Relaxed structures: K2BrCl

One point defect at a time was put into K2BrCl: Cl vacancy; Br vacancy; Cl-on-Br antisite. The perfect cell has 32 atoms. Its lattice was held, and the atoms relaxed.

K2BrCl (P4/mmm), relaxed in r2SCAN (VASP):
{"group": "P4/mmm", "cell": {"a": 5.482, "c": 3.883}, "sites": [["Br", "1d", 0.5, 0.5, 0.5], ["Cl", "1b", 0, 0, 0.5], ["K", "2f", 0, 0.5, 0]]}

A neutral Cl vacancy in K2BrCl (P4/mmm), 32-atom cell, spin-polarized, relaxed in r2SCAN (VASP):
{"group": "I4/mmm", "cell": {"a": 10.963, "c": 15.531}, "sites": [["Br", "8f", 0.25, 0.25, 0.25], ["Br", "8h", 0.2493, 0.2493, 0.5], ["Cl", "2a", 0, 0, 0], ["Cl", "4c", 0, 0.5, 0], ["Cl", "4d", 0, 0.5, 0.25], ["Cl", "4e", 0, 0, 0.2481], ["K", "16n", 0, 0.2486, 0.1245], ["K", "16n", 0, 0.2546, 0.3731]]}

A neutral Cl vacancy in K2BrCl (P4/mmm), 32-atom cell, spin-polarized, relaxed in PBEsol (Quantum ESPRESSO):
{"group": "I4/mmm", "cell": {"a": 10.829, "c": 15.339}, "sites": [["Br", "8f", 0.25, 0.25, 0.25], ["Br", "8h", 0.2486, 0.2486, 0.5], ["Cl", "2a", 0, 0, 0], ["Cl", "4c", 0, 0.5, 0], ["Cl", "4d", 0, 0.5, 0.25], ["Cl", "4e", 0, 0, 0.2498], ["K", "16n", 0, 0.2487, 0.1245], ["K", "16n", 0, 0.2547, 0.3731]]}

A neutral Br vacancy in K2BrCl (P4/mmm), 32-atom cell, spin-polarized, relaxed in r2SCAN (VASP):
{"group": "I4/mmm", "cell": {"a": 10.963, "c": 15.531}, "sites": [["Br", "2a", 0, 0, 0], ["Br", "4c", 0, 0.5, 0], ["Br", "4d", 0, 0.5, 0.25], ["Br", "4e", 0, 0, 0.2521], ["Cl", "8f", 0.25, 0.25, 0.25], ["Cl", "8h", 0.2485, 0.2485, 0.5], ["K", "16n", 0, 0.2496, 0.3757], ["K", "16n", 0, 0.2503, 0.1256]]}

A neutral Cl-on-Br antisite in K2BrCl (P4/mmm), 32-atom cell, relaxed in r2SCAN (VASP):
{"group": "I4/mmm", "cell": {"a": 10.963, "c": 15.531}, "sites": [["Br", "2a", 0, 0, 0], ["Br", "4c", 0, 0.5, 0], ["Br", "4d", 0, 0.5, 0.25], ["Br", "4e", 0, 0, 0.2512], ["Cl", "2b", 0, 0, 0.5], ["Cl", "8f", 0.25, 0.25, 0.25], ["Cl", "8h", 0.248, 0.248, 0.5], ["K", "16n", 0, 0.2468, 0.3772], ["K", "16n", 0, 0.2509, 0.1259]]}
